Relaxed structures: CrTe2

In CrTe2, one Te atom in 18 was replaced by Se or Br. All runs used one cell of 27 atoms, in which the atoms and the lattice relaxed.

Se substituting for Te in CrTe2 (P-3m1), 1 in 18, spin-polarized, relaxed in rev-vdW-DF2 (VASP):
{"group": "R3m", "cell": {"a": 11.329, "c": 18.148}, "sites": [["Cr", "9b", 0.1007, 0.2015, 0.0531], ["Cr", "9b", 0.1064, 0.2128, 0.7221], ["Cr", "9b", 0.1077, 0.2155, 0.3888], ["Se", "3a", 0, 0, 0.9721], ["Te", "3a", 0, 0, 0.2991], ["Te", "3a", 0, 0, 0.6306], ["Te", "9b", 0.217, 0.4341, 0.1389], ["Te", "9b", 0.2185, 0.4371, 0.8086], ["Te", "9b", 0.2198, 0.4396, 0.4753], ["Te", "18c", 0.0002, 0.3317, 0.973]]}

Br substituting for Te in CrTe2 (P-3m1), 1 in 18, spin-polarized, relaxed in rev-vdW-DF2 (VASP):
{"group": "R3m", "cell": {"a": 11.385, "c": 18.229}, "sites": [["Br", "3a", 0, 0, 0.9784], ["Cr", "9b", 0.1051, 0.5525, 0.3885], ["Cr", "9b", 0.1064, 0.5532, 0.0546], ["Cr", "9b", 0.1109, 0.2217, 0.0562], ["Te", "3a", 0, 0, 0.3057], ["Te", "3a", 0, 0, 0.6402], ["Te", "9b", 0.22, 0.11, 0.8064], ["Te", "9b", 0.2212, 0.1106, 0.1426], ["Te", "9b", 0.222, 0.444, 0.1386], ["Te", "18c", 0.0004, 0.3342, 0.6358]]}
